Relaxed structures: HfTa2VC3

In HfTa2VC3, every V atom was replaced by Cr, Nb or W. Each began in the structure of HfTa2VC3, and the atoms and the lattice relaxed within its symmetry.

HfTa2CrC3 (R3m), spin-polarized, relaxed in PBEsol (VASP):
{"group": "R3m", "cell": {"a": 3.108, "c": 29.155}, "sites": [["C", "3a", 0, 0, 0.0053], ["C", "3a", 0, 0, 0.4898], ["C", "3a", 0, 0, 0.9137], ["Cr", "3a", 0, 0, 0.7948], ["Hf", "3a", 0, 0, 0.382], ["Ta", "3a", 0, 0, 0.203], ["Ta", "3a", 0, 0, 0.6264]]}

HfTa2NbC3 (R3m), relaxed in r2SCAN (VASP):
{"group": "R3m", "cell": {"a": 3.15, "c": 31.172}, "sites": [["C", "3a", 0, 0, 0.085], ["C", "3a", 0, 0, 0.501], ["C", "3a", 0, 0, 0.9983], ["Hf", "3a", 0, 0, 0.6249], ["Nb", "3a", 0, 0, 0.2073], ["Ta", "3a", 0, 0, 0.3747], ["Ta", "3a", 0, 0, 0.7938]]}

HfTa2NbC3 (R3m), relaxed in PBEsol (VASP):
{"group": "R3m", "cell": {"a": 3.133, "c": 30.927}, "sites": [["C", "3a", 0, 0, 0.0016], ["C", "3a", 0, 0, 0.4986], ["C", "3a", 0, 0, 0.9152], ["Hf", "3a", 0, 0, 0.3752], ["Nb", "3a", 0, 0, 0.7929], ["Ta", "3a", 0, 0, 0.2063], ["Ta", "3a", 0, 0, 0.6253]]}

HfTa2WC3 (R3m), relaxed in PBEsol (VASP):
{"group": "R3m", "cell": {"a": 3.114, "c": 30.522}, "sites": [["C", "3a", 0, 0, 0.0026], ["C", "3a", 0, 0, 0.4965], ["C", "3a", 0, 0, 0.9145], ["Hf", "3a", 0, 0, 0.3769], ["Ta", "3a", 0, 0, 0.2054], ["Ta", "3a", 0, 0, 0.6261], ["W", "3a", 0, 0, 0.793]]}
